Tetragonal CuAsSe4 from first principles

This crystal was modelled from CuAsO4 (C2/m) by replacing O by Se, then relaxing it anew from a structure of space group I41md.

Method
PBEsol: plane-wave DFT (Quantum ESPRESSO), gave the structure
HSE06: hybrid DFT (VASP), at the PBEsol geometry
PET-OMAD-S: machine-learned potential, relaxed for itself

Computing times, on virtual CPUs of a shared Intel Xeon server
Method | k-points | One run
PBEsol (Quantum ESPRESSO) | 6×6×6 | 3 min on 8 CPUs
MS-B86bl (VASP) | 6×6×6 | not given
r2SCAN (VASP) | 6×6×6 | not given
HSE06 (VASP) | 6×6×6 | not given
PET-OMAD-S | n/a | under 1 s on 1 CPU
PBEsol+DMFT (w2dynamics) | 6×6×6 | not given
One run is the wall time to compute the 12-atom cell from scratch, at fixed geometry with those k-points, plus any analysis of its bands, orbitals and charges, which differs between methods. HSE06 (VASP) takes its exact exchange from every second k-point along each axis. DMFT's k-points and times are for primitive cells, which can have fewer atoms, and one run covers its bands and all the iterations of its loop.

A machine-learned potential finds that this structure, once disturbed, distorts and gains at least 159 meV per atom. HSE06 tends to make a metal's bands too wide and its moments too large, so a GGA is often nearer to measurement. The density of states is a broadened average over interpolated bands, and can be 20% or more from the value at the Fermi level itself.

Structure
The crystal is tetragonal (I41md). Its primitive cell in POSCAR format:
CuAsSe4
1.0
-4.2218 4.2218 3.6737
4.2218 -4.2218 3.6737
4.2218 4.2218 -3.6737
Se Cu As
8 2 2
Direct
0.1755 0.981 0.1945
0.731 0.0364 0.3055
0.7864 0.981 0.8055
0.731 0.4255 0.6945
0.697 0.5034 0.1936
0.2534 0.5598 0.3064
0.3098 0.5034 0.8064
0.2534 0.947 0.6936
0.7454 0.7454 0
0.4954 0.9954 0.5
0.2345 0.2345 0
0.9845 0.4845 0.5

Properties
Property | PBEsol | HSE06 | PET-OMAD-S
Formation energy (eV/atom) | 0.184 | n/a | 0.175
Volume per atom (Å³) | 21.83 | n/a | 21.85
Density of states within 0.4 eV of E_F (states/eV per atom) | 0.77 | 0.47 | n/a

It has no band gap in PBEsol, and the states at the Fermi level are mainly Se p. It has none in HSE06 either. Dynamical mean-field theory (PBEsol+DMFT in w2dynamics; U = 9.4 eV and J = 0.98 eV on Cu d; a static U of 2 eV on As p and 3 eV on Se p) describes the paramagnet at 600 K. Such results depend on U and J, and some true Mott insulators stay metals. The paramagnet is a Fermi liquid. It has a mass enhancement of 1.0 and no large unscreened d moment.

Stability
At 0 K, PET-OMAD-S finds it unstable, with imaginary vibration at the zone centre (down to 76i cm⁻¹). In PBEsol another structure, of space group C2/m, lies 214 meV/atom lower.